Relaxed structures: ScPtGa

In ScPtGa, one Sc atom in 12 was replaced by Mg or Nb. All runs used one cell of 36 atoms, in which the atoms and the lattice relaxed.

ScPtGa (P-6m2), relaxed in r2SCAN:
{"group": "P-6m2", "cell": {"a": 4.351, "c": 3.163}, "sites": [["Ga", "1f", "2/3", "1/3", 0.5], ["Pt", "1d", "1/3", "2/3", 0.5], ["Sc", "1a", 0, 0, 0]]}

ScPtGa (P-6m2), relaxed in PBEsol:
{"group": "P-6m2", "cell": {"a": 4.355, "c": 3.061}, "sites": [["Ga", "1f", "2/3", "1/3", 0.5], ["Pt", "1d", "1/3", "2/3", 0.5], ["Sc", "1a", 0, 0, 0]]}

ScPtGa (P-6m2), relaxed in HSE06:
{"group": "P-6m2", "cell": {"a": 4.374, "c": 3.12}, "sites": [["Ga", "1f", "2/3", "1/3", 0.5], ["Pt", "1d", "1/3", "2/3", 0.5], ["Sc", "1a", 0, 0, 0]]}

Mg substituting for Sc in ScPtGa (P-6m2), 1 in 12, relaxed in r2SCAN:
{"group": "P-6m2", "cell": {"a": 8.702, "c": 9.45}, "sites": [["Ga", "1d", "1/3", "2/3", 0.5], ["Ga", "2h", "1/3", "2/3", 0.164], ["Ga", "3k", 0.333, 0.1665, 0.5], ["Ga", "6n", 0.3325, 0.1662, 0.1681], ["Mg", "1a", 0, 0, 0], ["Pt", "1f", "2/3", "1/3", 0.5], ["Pt", "2i", "2/3", "1/3", 0.1653], ["Pt", "3k", 0.1664, 0.3328, 0.5], ["Pt", "6n", 0.167, 0.334, 0.1663], ["Sc", "2g", 0, 0, 0.3313], ["Sc", "3j", 0.5007, 0.0014, 0], ["Sc", "6n", 0.0007, 0.5004, 0.3335]]}

Mg substituting for Sc in ScPtGa (P-6m2), 1 in 12, relaxed in PBEsol:
{"group": "P-6m2", "cell": {"a": 8.709, "c": 9.163}, "sites": [["Ga", "1d", "1/3", "2/3", 0.5], ["Ga", "2h", "1/3", "2/3", 0.1654], ["Ga", "3k", 0.3327, 0.1663, 0.5], ["Ga", "6n", 0.3328, 0.1664, 0.169], ["Mg", "1a", 0, 0, 0], ["Pt", "1f", "2/3", "1/3", 0.5], ["Pt", "2i", "2/3", "1/3", 0.1662], ["Pt", "3k", 0.1665, 0.3329, 0.5], ["Pt", "6n", 0.167, 0.334, 0.1661], ["Sc", "2g", 0, 0, 0.3312], ["Sc", "3j", 0.501, 0.002, 0], ["Sc", "6n", 0.0006, 0.5003, 0.3337]]}

Mg substituting for Sc in ScPtGa (P-6m2), 1 in 12, relaxed in HSE06:
{"group": "P-6m2", "cell": {"a": 8.747, "c": 9.332}, "sites": [["Ga", "1d", "1/3", "2/3", 0.5], ["Ga", "2h", "1/3", "2/3", 0.1644], ["Ga", "3k", 0.3324, 0.1662, 0.5], ["Ga", "6n", 0.3327, 0.1664, 0.1677], ["Mg", "1a", 0, 0, 0], ["Pt", "1f", "2/3", "1/3", 0.5], ["Pt", "2i", "2/3", "1/3", 0.1666], ["Pt", "3k", 0.1665, 0.333, 0.5], ["Pt", "6n", 0.1671, 0.3341, 0.1665], ["Sc", "2g", 0, 0, 0.3311], ["Sc", "3j", 0.5009, 0.0019, 0], ["Sc", "6n", 0.0004, 0.5002, 0.3336]]}

Nb substituting for Sc in ScPtGa (P-6m2), 1 in 12, relaxed in r2SCAN (doubtful: the cells may differ in a second way, such as a distortion that only some of them made, so their differences needn't come from the stated change):
{"group": "P-6m2", "cell": {"a": 8.653, "c": 9.566}, "sites": [["Ga", "1d", "1/3", "2/3", 0.5], ["Ga", "2h", "1/3", "2/3", 0.1973], ["Ga", "3k", 0.3284, 0.1642, 0.5], ["Ga", "6n", 0.328, 0.164, 0.1423], ["Nb", "1a", 0, 0, 0], ["Pt", "1f", "2/3", "1/3", 0.5], ["Pt", "2i", "2/3", "1/3", 0.1507], ["Pt", "3k", 0.1659, 0.3318, 0.5], ["Pt", "6n", 0.1686, 0.3372, 0.189], ["Sc", "2g", 0, 0, 0.3281], ["Sc", "3j", 0.0291, 0.5145, 0], ["Sc", "6n", 0.5087, 0.0174, 0.3305]]}

Nb substituting for Sc in ScPtGa (P-6m2), 1 in 12, relaxed in PBEsol:
{"group": "P-6m2", "cell": {"a": 8.712, "c": 9.097}, "sites": [["Ga", "1d", "1/3", "2/3", 0.5], ["Ga", "2h", "1/3", "2/3", 0.1754], ["Ga", "3k", 0.3317, 0.1658, 0.5], ["Ga", "6n", 0.3291, 0.1645, 0.1519], ["Nb", "1a", 0, 0, 0], ["Pt", "1f", "2/3", "1/3", 0.5], ["Pt", "2i", "2/3", "1/3", 0.1632], ["Pt", "3k", 0.1663, 0.3325, 0.5], ["Pt", "6n", 0.1688, 0.3375, 0.1673], ["Sc", "2g", 0, 0, 0.3284], ["Sc", "3j", 0.0035, 0.5018, 0], ["Sc", "6n", 0.5033, 0.0067, 0.3317]]}

Nb substituting for Sc in ScPtGa (P-6m2), 1 in 12, relaxed in HSE06 (doubtful: the cells may differ in a second way, such as a distortion that only some of them made, so their differences needn't come from the stated change):
{"group": "P-6m2", "cell": {"a": 8.675, "c": 9.529}, "sites": [["Ga", "1d", "1/3", "2/3", 0.5], ["Ga", "2h", "1/3", "2/3", 0.1963], ["Ga", "3k", 0.3292, 0.1646, 0.5], ["Ga", "6n", 0.3273, 0.1636, 0.1429], ["Nb", "1a", 0, 0, 0], ["Pt", "1f", "2/3", "1/3", 0.5], ["Pt", "2i", "2/3", "1/3", 0.151], ["Pt", "3k", 0.1659, 0.3318, 0.5], ["Pt", "6n", 0.1685, 0.337, 0.1877], ["Sc", "2g", 0, 0, 0.3297], ["Sc", "3j", 0.0259, 0.5129, 0], ["Sc", "6n", 0.5081, 0.0163, 0.3307]]}
